Relaxed structures: Hg3S2Se

In Hg3S2Se, a fraction x of the Hg atoms was replaced by Cd. Every composition used one cell of 12 atoms with 6 of these sites, and the atoms and the lattice relaxed.

Hg3S2Se (C2), relaxed in rVV10 (our DFT code):
{"group": "C2", "cell": {"a": 7.463, "b": 4.266, "c": 9.769, "beta": 90.61}, "sites": [["Hg", "2b", 0, 0.2847, 0.5], ["Hg", "4c", 0.1473, 0.8573, 0.8274], ["S", "4c", 0.2462, 0.2573, 0.6639], ["Se", "2a", 0, 0.4861, 0]]}

Hg3S2Se (C2), relaxed in BEEF-vdW (VASP):
{"group": "C2", "cell": {"a": 7.797, "b": 4.514, "c": 9.939, "beta": 90.45}, "sites": [["Hg", "2b", 0, 0.2435, 0.5], ["Hg", "4c", 0.1259, 0.8805, 0.8287], ["S", "4c", 0.2278, 0.2347, 0.6644], ["Se", "2a", 0, 0.5261, 0]]}

Hg3S2Se (C2), relaxed in r2SCAN+D3(BJ) (our DFT code):
{"group": "C2", "cell": {"a": 7.351, "b": 4.218, "c": 9.63, "beta": 90.44}, "sites": [["Hg", "2b", 0, 0.2756, 0.5], ["Hg", "4c", 0.1424, 0.8625, 0.8277], ["S", "4c", 0.2427, 0.2517, 0.664], ["Se", "2a", 0, 0.496, 0]]}

Hg3S2Se (C2), relaxed in HSE06+D3(BJ) (our DFT code):
{"group": "C2", "cell": {"a": 7.244, "b": 4.124, "c": 9.491, "beta": 90.77}, "sites": [["Hg", "2b", 0, 0.2937, 0.5], ["Hg", "4c", 0.1546, 0.8505, 0.8279], ["S", "4c", 0.2483, 0.2612, 0.6646], ["Se", "2a", 0, 0.4831, 0]]}

Hg3S2Se (C2), relaxed in LDA (SIESTA):
{"group": "C2", "cell": {"a": 6.787, "b": 3.946, "c": 9.412, "beta": 90.14}, "sites": [["Hg", "2b", 0, 0.6618, 0.5], ["Hg", "4c", 0.1686, 0.1687, 0.1774], ["S", "4c", 0.2168, 0.2133, 0.6621], ["Se", "2a", 0, 0.5741, 0]]}

CdHg5S4Se2 (P1), relaxed in BEEF-vdW (VASP):
12
Lattice="-0.1436 4.3085 -0.132 -7.8031 0.2509 0.1868 3.7283 -2.5836 9.9269" pbc="T T T"
Hg -1.27 3.708 1.553
Hg -5.01 1.725 1.764
S -1.933 0.988 3.333
S -5.918 3.264 3.409
Hg -0.173 1.04 4.977
Hg -3.978 -1.094 5.137
S 1.531 1 6.677
S -2.211 -1.159 6.768
Cd 1.147 -1.037 8.201
Hg -2.989 1.396 8.279
Se 3.497 -0.417 9.727
Se -0.302 -2.422 9.963

CdHg5S4Se2 (P1), relaxed in r2SCAN+D3(BJ) (our DFT code):
12
Lattice="-0.0726 4.1321 -0.0954 -7.3636 0.1265 0.1383 3.5393 -2.3476 9.6357" pbc="T T T"
Hg -1.232 3.515 1.55
Hg -4.792 1.548 1.72
S -1.893 1.014 3.242
S -5.624 3.144 3.302
Hg -0.114 1.11 4.811
Hg -3.745 -0.96 4.937
S 1.606 1.012 6.441
S -1.983 -1.074 6.526
Cd 1.17 -0.954 7.955
Hg -2.689 1.302 8.013
Se 3.402 -0.336 9.503
Se -0.301 1.799 9.589

CdHg5S4Se2 (P1), relaxed in HSE06+D3(BJ) (our DFT code):
12
Lattice="-0.0505 4.0735 -0.0722 -7.2552 0.0878 0.1237 3.4932 -2.2455 9.5041" pbc="T T T"
Hg -1.253 3.438 1.563
Hg -4.776 1.477 1.7
S -1.893 1.042 3.203
S -5.558 3.118 3.257
Hg -0.1 1.169 4.745
Hg -3.695 -0.885 4.851
S 1.637 1.038 6.343
S -1.926 -1.014 6.423
Cd 1.211 -0.912 7.855
Hg -2.561 1.271 7.908
Se 3.39 -0.29 9.41
Se -0.255 1.789 9.483

Cd2HgS2Se (P1), relaxed in BEEF-vdW (VASP):
12
Lattice="0.0329 4.1642 0.0513 -7.3934 -0.0576 0.1075 3.5406 -1.9344 9.7494" pbc="T T T"
Se -7.269 1.886 0.139
Se -3.632 4.023 0.123
Cd -5.185 1.227 1.828
Cd -1.395 3.353 1.757
S -1.858 1.209 3.24
S -5.606 3.208 3.445
Hg -3.779 -0.777 4.972
Cd -0.08 1.658 4.951
S -1.856 -0.868 6.481
S 1.824 1.201 6.531
Hg 1.103 -0.544 8.117
Cd -2.406 1.447 8.195

Cd2HgS2Se (P1), relaxed in r2SCAN+D3(BJ) (our DFT code):
12
Lattice="0.0044 4.0306 0.0438 -7.0568 -0.0075 0.083 3.4213 -1.9109 9.5582" pbc="T T T"
Se -6.955 1.752 0.12
Se -3.521 3.834 0.084
Cd -1.333 3.248 1.687
Cd -4.863 1.252 1.79
S -1.866 1.162 3.172
S -5.438 3.161 3.367
Hg -3.587 -0.63 4.847
Cd -0.082 1.648 4.857
S -1.696 -0.788 6.334
S 1.827 1.146 6.413
Hg 1.125 -0.597 7.954
Cd -2.346 1.407 7.991

Cd2HgS2Se (P1), relaxed in HSE06+D3(BJ) (our DFT code):
12
Lattice="0.0019 3.9861 0.0357 -6.9947 -0.0031 0.065 3.4155 -1.9101 9.4793" pbc="T T T"
Se -6.91 1.718 0.093
Se -3.499 3.787 0.067
Cd -1.344 3.197 1.659
Cd -4.839 1.239 1.755
S -1.856 1.136 3.153
S -5.391 3.133 3.322
Hg -3.536 -0.58 4.789
Cd -0.064 1.639 4.805
S -1.658 -0.783 6.276
S 1.836 1.126 6.351
Hg 1.17 -0.633 7.875
Cd -2.284 1.36 7.906

Cd2HgS2Se (P1), relaxed in LDA (SIESTA):
12
Lattice="-0.009 3.9108 0.0214 -6.7616 0.0156 0.0569 3.3172 -1.9161 9.3869" pbc="T T T"
Se -6.703 1.556 0.093
Cd -4.546 1.259 1.735
Cd -1.2 3.187 1.67
S -1.965 1.158 3.138
S -5.362 3.105 3.228
Hg -3.435 -0.564 4.734
Cd -0.073 1.542 4.755
S -1.495 -0.737 6.238
S 1.923 1.149 6.253
Hg 1.106 -0.632 7.752
Cd -2.29 1.334 7.816
Se -0.066 1.671 9.417

Cd5HgS4Se2 (C2), relaxed in BEEF-vdW (VASP):
{"group": "C2", "cell": {"a": 20.668, "b": 4.133, "c": 7.39, "beta": 107.95}, "sites": [["Cd", "2a", 0, 0.6403, 0], ["Cd", "4c", 0.1627, 0.554, 0.4608], ["Cd", "4c", 0.1642, 0.05, 0.9602], ["Hg", "2b", 0, 0.0474, 0.5], ["S", "4c", 0.0806, 0.0299, 0.3191], ["S", "4c", 0.0867, 0.541, 0.8345], ["Se", "4c", 0.2492, 0.2312, 0.7454]]}

Cd5HgS4Se2 (C2), relaxed in r2SCAN+D3(BJ) (our DFT code):
{"group": "C2", "cell": {"a": 20.237, "b": 3.992, "c": 7.011, "beta": 107.84}, "sites": [["Cd", "2b", 0, 0.1529, 0.5], ["Cd", "4c", 0.1619, 0.0728, 0.9872], ["Cd", "4c", 0.1654, 0.5532, 0.4778], ["Hg", "2a", 0, 0.5808, 0], ["S", "4c", 0.0802, 0.5423, 0.8087], ["S", "4c", 0.0873, 0.0381, 0.3224], ["Se", "4c", 0.2496, 0.6767, 0.2424]]}

Cd5HgS4Se2 (C2), relaxed in HSE06+D3(BJ) (our DFT code):
{"group": "C2", "cell": {"a": 20.09, "b": 3.949, "c": 6.935, "beta": 108.14}, "sites": [["Cd", "2b", 0, 0.1567, 0.5], ["Cd", "4c", 0.1619, 0.0729, 0.9872], ["Cd", "4c", 0.1654, 0.5521, 0.4778], ["Hg", "2a", 0, 0.5935, 0], ["S", "4c", 0.0801, 0.5439, 0.8073], ["S", "4c", 0.0867, 0.0362, 0.3192], ["Se", "4c", 0.2497, 0.6697, 0.2425]]}

Cd3S2Se (C2), relaxed in rVV10 (our DFT code):
{"group": "C2", "cell": {"a": 7.152, "b": 4.078, "c": 9.755, "beta": 90.22}, "sites": [["Cd", "2b", 0, 0.589, 0.5], ["Cd", "4c", 0.1958, 0.1972, 0.1741], ["S", "4c", 0.2298, 0.2255, 0.6623], ["Se", "2a", 0, 0.5655, 0]]}

Cd3S2Se (C2), relaxed in BEEF-vdW (VASP):
{"group": "C2", "cell": {"a": 7.241, "b": 4.116, "c": 9.815, "beta": 90.28}, "sites": [["Cd", "2b", 0, 0.5736, 0.5], ["Cd", "4c", 0.208, 0.2077, 0.1743], ["S", "4c", 0.2357, 0.2317, 0.6618], ["Se", "2a", 0, 0.5477, 0]]}
